Computed properties of ZrGeSiO6 (P2)

This crystal was derived from SnGeSiO6 (P2; itself made from SiO2 by substitution) by replacing Sn by Zr.

How was it computed?
We optimised the atoms and lattice with plane-wave PBE in GPAW, keeping the symmetry. We then ran the hybrid HSE06@PBE (GPAW) and LDA (VASP) on the result. For comparison we relaxed it with the machine-learned potential MACE-MPA-0.

Computing times, on virtual CPUs of a shared server
Method | k-points | One run
PBE (GPAW) | 6×5×6 | 6.5 min on 4 CPUs
LDA (VASP) | 6×5×6 | not given
HSE06@PBE (GPAW) | 3×3×3 | 4 min on 2 CPUs
MACE-MPA-0 | n/a | under 1 s on 1 CPU
One run is the wall time to compute the 9-atom cell from scratch, at fixed geometry with those k-points, plus any analysis of its bands, orbitals and charges, which differs between methods.

A machine-learned potential finds that this structure, once disturbed, distorts and gains at least 21 meV per atom.

Where are the atoms?
The crystal is monoclinic (P2). Its primitive cell in extended XYZ format, in Å:
9
Lattice="5.7764 0 0.1817 0 6.1781 0 -2.7329 0 4.6325" pbc="T T T"
O 2.884 3.182 2.892
O -0.816 0.891 3.795
O 1.157 5.196 3.812
O 0.159 3.182 1.923
O 3.859 0.891 1.019
O 1.887 5.196 1.002
Si 2.888 6.126 0.091
Ge 1.522 4.192 2.407
Zr -1.366 2.035 2.316

Zr has 4 O at 1.95 Å; Si has 4 O at 1.64 Å; Ge has 4 O at 1.76 to 1.77 Å.

What does the calculation predict?
Property | Method and value
Band gap (eV) | PBE gives 4.42, HSE06@PBE gives 6.18, LDA gives 4.22
Formation energy (eV/atom) | PBE gives −2.483, MACE-MPA-0 gives −2.615
Volume per atom (Å³) | PBE gives 18.71, MACE-MPA-0 gives 18.67
Harmonic-mean electron mass (m_e) | PBE gives 0.836, LDA gives 0.758

In PBE the gap is indirect; the valence edge is mainly O p.

What is known of its stability?
At 0 K, MACE-MPA-0 finds it unstable, with imaginary vibration at the zone centre (down to 85i cm⁻¹).